Tetragonal WMnPd4 from first principles

WMnPd4 was derived from WMoPd4 (P4/mmm) by replacing Mo by Mn.

How was it computed?
r2SCAN: meta-GGA DFT (VASP), gave the structure
PBEsol: plane-wave DFT (VASP), relaxed for itself
PBEsol+SOC: plane-wave DFT (VASP), at the r2SCAN geometry

Computing times, on virtual CPUs of a shared AMD EPYC server
Method | k-points | One run
r2SCAN (VASP) | 14×14×3 | 5 min on 4 CPUs
PBEsol (VASP) | 14×14×3 | 3.4 min on 2 CPUs
PBEsol+SOC (VASP) | 14×14×3 | 6.3 min on 4 CPUs
SCAN (VASP) | 14×14×3 | 27 min on 2 CPUs
One run is the wall time to compute the 6-atom cell from scratch, at fixed geometry with those k-points, plus any analysis of its bands, orbitals and charges, which differs between methods.

The formation energy's elemental references include antiferromagnetic fcc Mn. The density of states is a broadened average over interpolated bands, and can be 20% or more from the value at the Fermi level itself. Bulk WMnPd4 was computed with parallel spins. At its relaxed geometry under PBEsol, one antiparallel start ends about 275 meV per magnetic atom lower, so the moment, gap and stability given are not the ground state's.

Where are the atoms?
data_WMnPd4
_symmetry_space_group_name_H-M 'P4/mmm'
_symmetry_Int_Tables_number 123
_cell_length_a 2.793
_cell_length_b 2.793
_cell_length_c 11.534
_cell_angle_alpha 90
_cell_angle_beta 90
_cell_angle_gamma 90
loop_
_atom_site_label
_atom_site_fract_x
_atom_site_fract_y
_atom_site_fract_z
Mn1 0.5 0.5 0.5
Pd1 0 0 0.3426
Pd2 0.5 0.5 0.165
W1 0 0 0

What does the calculation predict?
Formation energy (eV/atom): r2SCAN gives −0.210, PBEsol gives −0.110
Spin moment per atom (μB): r2SCAN gives 0.78, PBEsol gives 0.74, PBEsol+SOC gives 0.75
Volume per atom (Å³): r2SCAN gives 15.00, PBEsol gives 14.53
Density of states at E_F (states/eV per atom): r2SCAN gives 0.47, PBEsol gives 0.56, PBEsol+SOC gives 0.57

It has no band gap in r2SCAN, and the states at the Fermi level are mainly Pd d and W d.

What is known of its stability?
At 0 K, the machine-learned potential PET-OMat-S finds no imaginary vibration in a supercell of 24 atoms.